Relaxed structures: Sn3Ge7Si2

Biaxial strain was applied to Sn3Ge7Si2 in the (010) plane. Positive strain is tensile. Indices refer to the conventional cell of the ordered crystal (Cm). The atoms and the rest of the lattice relaxed, so that the only stress is the imposed one.

Sn3Ge7Si2 (Cm), relaxed in PBEsol (VASP):
{"group": "Cm", "cell": {"a": 15.389, "b": 4.096, "c": 9.865, "beta": 105.85}, "sites": [["Ge", "2a", 0.0425, 0.5, 0.1451], ["Ge", "2a", 0.086, 0, 0.5917], ["Ge", "2a", 0.1003, 0.5, 0.7374], ["Ge", "2a", 0.2007, 0, 0.4574], ["Ge", "2a", 0.2359, 0.5, 0.9358], ["Ge", "2a", 0.2513, 0, 0.0829], ["Ge", "2a", 0.4084, 0, 0.2434], ["Si", "2a", 0.1327, 0, 0.2081], ["Si", "2a", 0.288, 0.5, 0.5235], ["Sn", "2a", 0.3552, 0.5, 0.7925], ["Sn", "2a", 0.4229, 0.5, 0.4117], ["Sn", "2a", 0.4761, 0, 0.8705]]}

Sn3Ge7Si2 (Cm), -2% biaxial strain in the (010) plane, relaxed in r2SCAN (VASP):
{"group": "Cm", "cell": {"a": 15.123, "b": 4.151, "c": 9.686, "beta": 105.93}, "sites": [["Ge", "2a", 0.0431, 0.5, 0.1458], ["Ge", "2a", 0.0867, 0, 0.5937], ["Ge", "2a", 0.0998, 0.5, 0.7363], ["Ge", "2a", 0.2016, 0, 0.4582], ["Ge", "2a", 0.2364, 0.5, 0.9372], ["Ge", "2a", 0.2509, 0, 0.0814], ["Ge", "2a", 0.4086, 0, 0.2447], ["Si", "2a", 0.1319, 0, 0.2074], ["Si", "2a", 0.2872, 0.5, 0.5225], ["Sn", "2a", 0.3567, 0.5, 0.7934], ["Sn", "2a", 0.4229, 0.5, 0.4103], ["Sn", "2a", 0.4744, 0, 0.8693]]}

Sn3Ge7Si2 (Cm), -2% biaxial strain in the (010) plane, relaxed in PBEsol (VASP):
{"group": "Cm", "cell": {"a": 15.081, "b": 4.151, "c": 9.668, "beta": 105.85}, "sites": [["Ge", "2a", 0.0433, 0.5, 0.1455], ["Ge", "2a", 0.087, 0, 0.5938], ["Ge", "2a", 0.1004, 0.5, 0.7355], ["Ge", "2a", 0.2019, 0, 0.4577], ["Ge", "2a", 0.236, 0.5, 0.9387], ["Ge", "2a", 0.2509, 0, 0.082], ["Ge", "2a", 0.4087, 0, 0.2448], ["Si", "2a", 0.1313, 0, 0.2069], ["Si", "2a", 0.2868, 0.5, 0.5222], ["Sn", "2a", 0.356, 0.5, 0.7935], ["Sn", "2a", 0.4231, 0.5, 0.4107], ["Sn", "2a", 0.4745, 0, 0.8686]]}

Sn3Ge7Si2 (Cm), -1% biaxial strain in the (010) plane, relaxed in r2SCAN (VASP):
{"group": "Cm", "cell": {"a": 15.278, "b": 4.127, "c": 9.785, "beta": 105.93}, "sites": [["Ge", "2a", 0.0426, 0.5, 0.1451], ["Ge", "2a", 0.0864, 0, 0.593], ["Ge", "2a", 0.0998, 0.5, 0.7374], ["Ge", "2a", 0.2011, 0, 0.4579], ["Ge", "2a", 0.2364, 0.5, 0.9361], ["Ge", "2a", 0.2511, 0, 0.0819], ["Ge", "2a", 0.4086, 0, 0.2441], ["Si", "2a", 0.1324, 0, 0.2078], ["Si", "2a", 0.2877, 0.5, 0.523], ["Sn", "2a", 0.3563, 0.5, 0.7929], ["Sn", "2a", 0.4229, 0.5, 0.411], ["Sn", "2a", 0.4748, 0, 0.8698]]}

Sn3Ge7Si2 (Cm), -1% biaxial strain in the (010) plane, relaxed in PBEsol (VASP):
{"group": "Cm", "cell": {"a": 15.235, "b": 4.121, "c": 9.767, "beta": 105.85}, "sites": [["Ge", "2a", 0.0428, 0.5, 0.1453], ["Ge", "2a", 0.0865, 0, 0.5926], ["Ge", "2a", 0.1003, 0.5, 0.7365], ["Ge", "2a", 0.2013, 0, 0.4575], ["Ge", "2a", 0.236, 0.5, 0.9371], ["Ge", "2a", 0.2511, 0, 0.0824], ["Ge", "2a", 0.4085, 0, 0.244], ["Si", "2a", 0.1321, 0, 0.2077], ["Si", "2a", 0.2875, 0.5, 0.523], ["Sn", "2a", 0.3557, 0.5, 0.793], ["Sn", "2a", 0.4229, 0.5, 0.4112], ["Sn", "2a", 0.4753, 0, 0.8697]]}

Sn3Ge7Si2 (Cm), +1% biaxial strain in the (010) plane, relaxed in r2SCAN (VASP):
{"group": "Cm", "cell": {"a": 15.586, "b": 4.089, "c": 9.982, "beta": 105.93}, "sites": [["Ge", "2a", 0.0421, 0.5, 0.1447], ["Ge", "2a", 0.0857, 0, 0.5915], ["Ge", "2a", 0.0996, 0.5, 0.7386], ["Ge", "2a", 0.2004, 0, 0.4578], ["Ge", "2a", 0.2361, 0.5, 0.9338], ["Ge", "2a", 0.2514, 0, 0.0823], ["Ge", "2a", 0.4084, 0, 0.243], ["Si", "2a", 0.1334, 0, 0.2088], ["Si", "2a", 0.2887, 0.5, 0.5243], ["Sn", "2a", 0.3556, 0.5, 0.7924], ["Sn", "2a", 0.4227, 0.5, 0.4116], ["Sn", "2a", 0.4759, 0, 0.8712]]}

Sn3Ge7Si2 (Cm), +1% biaxial strain in the (010) plane, relaxed in PBEsol (VASP):
{"group": "Cm", "cell": {"a": 15.543, "b": 4.064, "c": 9.964, "beta": 105.85}, "sites": [["Ge", "2a", 0.042, 0.5, 0.1451], ["Ge", "2a", 0.0857, 0, 0.5908], ["Ge", "2a", 0.1004, 0.5, 0.7381], ["Ge", "2a", 0.2002, 0, 0.4571], ["Ge", "2a", 0.2357, 0.5, 0.9348], ["Ge", "2a", 0.2516, 0, 0.0836], ["Ge", "2a", 0.4083, 0, 0.2429], ["Si", "2a", 0.1333, 0, 0.2085], ["Si", "2a", 0.2885, 0.5, 0.5237], ["Sn", "2a", 0.3543, 0.5, 0.7917], ["Sn", "2a", 0.4229, 0.5, 0.4124], ["Sn", "2a", 0.4771, 0, 0.8715]]}

Sn3Ge7Si2 (Cm), +2% biaxial strain in the (010) plane, relaxed in r2SCAN (VASP):
{"group": "Cm", "cell": {"a": 15.741, "b": 4.066, "c": 10.081, "beta": 105.93}, "sites": [["Ge", "2a", 0.0419, 0.5, 0.1446], ["Ge", "2a", 0.0853, 0, 0.5909], ["Ge", "2a", 0.0998, 0.5, 0.7393], ["Ge", "2a", 0.1999, 0, 0.4576], ["Ge", "2a", 0.236, 0.5, 0.933], ["Ge", "2a", 0.2517, 0, 0.0829], ["Ge", "2a", 0.4083, 0, 0.2426], ["Si", "2a", 0.1338, 0, 0.209], ["Si", "2a", 0.2889, 0.5, 0.5243], ["Sn", "2a", 0.355, 0.5, 0.7917], ["Sn", "2a", 0.4227, 0.5, 0.4121], ["Sn", "2a", 0.4767, 0, 0.8719]]}

Sn3Ge7Si2 (Cm), +2% biaxial strain in the (010) plane, relaxed in PBEsol (VASP):
{"group": "Cm", "cell": {"a": 15.697, "b": 4.031, "c": 10.063, "beta": 105.85}, "sites": [["Ge", "2a", 0.0419, 0.5, 0.1455], ["Ge", "2a", 0.0853, 0, 0.5899], ["Ge", "2a", 0.1005, 0.5, 0.7388], ["Ge", "2a", 0.1997, 0, 0.4567], ["Ge", "2a", 0.2354, 0.5, 0.9338], ["Ge", "2a", 0.2518, 0, 0.0842], ["Ge", "2a", 0.4082, 0, 0.2423], ["Si", "2a", 0.1339, 0, 0.2088], ["Si", "2a", 0.2889, 0.5, 0.5235], ["Sn", "2a", 0.3531, 0.5, 0.7907], ["Sn", "2a", 0.4229, 0.5, 0.413], ["Sn", "2a", 0.4783, 0, 0.8727]]}

Sn3Ge7Si2 (Cm), +2% biaxial strain in the (010) plane, other dimensions held, relaxed in r2SCAN (VASP):
{"group": "Cm", "cell": {"a": 15.741, "b": 4.107, "c": 10.081, "beta": 105.93}, "sites": [["Ge", "2a", 0.0421, 0.5, 0.1446], ["Ge", "2a", 0.0854, 0, 0.5914], ["Ge", "2a", 0.0996, 0.5, 0.739], ["Ge", "2a", 0.2002, 0, 0.4578], ["Ge", "2a", 0.2362, 0.5, 0.9332], ["Ge", "2a", 0.2517, 0, 0.0823], ["Ge", "2a", 0.4084, 0, 0.2432], ["Si", "2a", 0.1336, 0, 0.209], ["Si", "2a", 0.2887, 0.5, 0.5244], ["Sn", "2a", 0.3557, 0.5, 0.792], ["Sn", "2a", 0.4226, 0.5, 0.4115], ["Sn", "2a", 0.476, 0, 0.8715]]}

Sn3Ge7Si2 (Cm), +2% biaxial strain in the (010) plane, other dimensions held, relaxed in PBEsol (VASP):
{"group": "Cm", "cell": {"a": 15.697, "b": 4.096, "c": 10.063, "beta": 105.85}, "sites": [["Ge", "2a", 0.0421, 0.5, 0.1451], ["Ge", "2a", 0.0854, 0, 0.5908], ["Ge", "2a", 0.1003, 0.5, 0.7385], ["Ge", "2a", 0.2001, 0, 0.4572], ["Ge", "2a", 0.2357, 0.5, 0.9342], ["Ge", "2a", 0.2517, 0, 0.0833], ["Ge", "2a", 0.4084, 0, 0.2432], ["Si", "2a", 0.1335, 0, 0.2087], ["Si", "2a", 0.2885, 0.5, 0.5237], ["Sn", "2a", 0.3544, 0.5, 0.7914], ["Sn", "2a", 0.4228, 0.5, 0.4121], ["Sn", "2a", 0.477, 0, 0.8717]]}
